Trigonal AgAuC2O6 from first principles

AgAuC2O6 was built from AgCO3 (R-3c) by making a 1 + 1 superlattice of Ag and Au (0001) planes (on the ordered crystal's own axes).

Structure relaxed by r2SCAN in the program VASP. Relaxed separately: the machine-learned potential SevenNet-l3i5.

Computing times, on virtual CPUs of a shared AMD EPYC server
Method | k-points | One run
r2SCAN (VASP) | 8×8×8 | not given
r2SCAN (GPAW) | 8×8×8 | 11 min on 8 CPUs
MS-B86bl (VASP) | 8×8×8 | not given
rSCAN (VASP) | 8×8×8 | not given
SevenNet-l3i5 | n/a | 1.4 s on 1 CPU
One run is the wall time to compute the 10-atom cell from scratch, at fixed geometry with those k-points, plus any analysis of its bands, orbitals and charges, which differs between methods.

A machine-learned potential finds that this structure, once disturbed, distorts and gains at least 80 meV per atom. The formation energy's elemental references include diamond-cubic C. The density of states is a broadened average over interpolated bands, and can be 20% or more from the value at the Fermi level itself. The k-mesh alone can make changes of about 3% in the density of states, so its trend here is hardly resolved. A review of the runs doubts the density of states, as the average over energy may be far from the value at the Fermi level itself, and can even change the other way.

The crystal is trigonal, R-3 (No. 148, hexagonal axes), with a = 4.973 Å, c = 16.233 Å. Its sites are C 6c (0, 0, 0.2457); O 18f (0.4063, 0.0749, 0.0871); Au 3b (0, 0, 1/2); Ag 3a (0, 0, 0).

At 0 K, SevenNet-l3i5 finds it unstable, with imaginary vibration at the zone centre (down to 148i cm⁻¹).

Formation energy (eV/atom): r2SCAN gives −0.801, SevenNet-l3i5 gives −0.767
Volume per atom (Å³): r2SCAN gives 11.59, SevenNet-l3i5 gives 12.41
Density of states within 0.4 eV of E_F (states/eV per atom): r2SCAN gives 0.49

It has no band gap in r2SCAN, and the states at the Fermi level are mainly Au d and O p. The hybrid HSE06 in the program VASP has no result, as it failed a test of convergence.